Orthorhombic LaPdMgGa2 from first principles

LaPdMgGa2 was modelled from LaPdZnGa2 (I-4m2) by replacing Zn by Hg, then replacing Hg by Mg.

How was it computed?
We optimised the atoms and lattice with plane-wave r2SCAN in our DFT code, keeping the symmetry. For comparison we relaxed it with PBEsol (our DFT code), the machine-learned potential SevenNet-l3i5 and BEEF-vdW (VASP).

Computing times, on virtual CPUs of a shared AMD EPYC server
Method | k-points | One run
r2SCAN (our DFT code) | 10×10×10 | 2.2 min on 1 CPU
PBEsol (our DFT code) | 10×10×10 | 85 s on 1 CPU
BEEF-vdW (VASP) | 10×10×10 | not given
r2SCAN+SOC (our DFT code) | 10×10×10 | 2.8 min on 2 CPUs
HSE06 (our DFT code) | 8×8×8 | 2.6 min on 6 CPUs
SevenNet-l3i5 | n/a | under 1 s on 1 CPU
One run is the wall time to compute the 5-atom cell from scratch, at fixed geometry with those k-points, plus any analysis of its bands, orbitals and charges, which differs between methods.

To within 0.02 Å, the relaxed crystal has the higher symmetry I-4m2. In a test of crystals so near a higher symmetry, about one in twenty had stopped over 1 meV per atom short of its minimum. BEEF-vdW is a GGA with nonlocal correlation for dispersion forces, fitted with surface chemistry in mind. The density of states is a broadened average over interpolated bands, and can be 20% or more from the value at the Fermi level itself.

What does the calculation predict?
Property | Method and value
Formation energy (eV/atom) | r2SCAN gives −0.660, PBEsol gives −0.613, SevenNet-l3i5 gives −0.666, BEEF-vdW gives −0.602
Volume per atom (Å³) | r2SCAN gives 20.81, PBEsol gives 20.20, SevenNet-l3i5 gives 20.98, BEEF-vdW gives 21.44
Density of states at E_F (states/eV per atom) | r2SCAN gives 0.69, PBEsol gives 0.86, BEEF-vdW gives 0.87
Highest phonon at Γ (cm⁻¹) | r2SCAN gives 272, PBEsol gives 271, SevenNet-l3i5 gives 240

It has no band gap in r2SCAN, and the states at the Fermi level are mainly Ga p and La d. It has none in HSE06 either.

What is known of its stability?
At 0 K, r2SCAN finds no imaginary vibration at the zone centre, though PBEsol finds it unstable against strain.

Where are the atoms?
data_LaPdMgGa2
_symmetry_space_group_name_H-M 'F222'
_symmetry_Int_Tables_number 22
_cell_length_a 6.118
_cell_length_b 6.119
_cell_length_c 11.119
_cell_angle_alpha 90
_cell_angle_beta 90
_cell_angle_gamma 90
loop_
_atom_site_label
_atom_site_fract_x
_atom_site_fract_y
_atom_site_fract_z
Mg1 0.25 0.25 0.25
Ga1 0 0 0.3876
Pd1 0.25 0.25 0.75
La1 0 0 0